Relaxed structures: Rb2KCrF6

In Rb2KCrF6, one Cr atom in 4 was replaced by Co or In. All runs used one cell of 40 atoms, in which the atoms and the lattice relaxed.

Co substituting for Cr in Rb2KCrF6 (Fm-3m), 1 in 4, spin-polarized, relaxed in PBE (VASP):
{"group": "Pm-3m", "cell": {"a": 8.975}, "sites": [["Co", "1a", 0, 0, 0], ["Cr", "3c", 0, 0.5, 0.5], ["F", "6e", 0, 0, 0.2203], ["F", "6f", 0.2141, 0.5, 0.5], ["F", "12h", 0, 0.2853, 0.5], ["K", "1b", 0.5, 0.5, 0.5], ["K", "3d", 0, 0, 0.5], ["Rb", "8g", 0.2451, 0.2451, 0.2451]]}

In substituting for Cr in Rb2KCrF6 (Fm-3m), 1 in 4, spin-polarized, relaxed in PBE (VASP):
{"group": "Pm-3m", "cell": {"a": 9.062}, "sites": [["Cr", "3c", 0, 0.5, 0.5], ["F", "6e", 0, 0, 0.2303], ["F", "6f", 0.2151, 0.5, 0.5], ["F", "12h", 0, 0.2861, 0.5], ["In", "1a", 0, 0, 0], ["K", "1b", 0.5, 0.5, 0.5], ["K", "3d", 0, 0, 0.5], ["Rb", "8g", 0.2533, 0.2533, 0.2533]]}
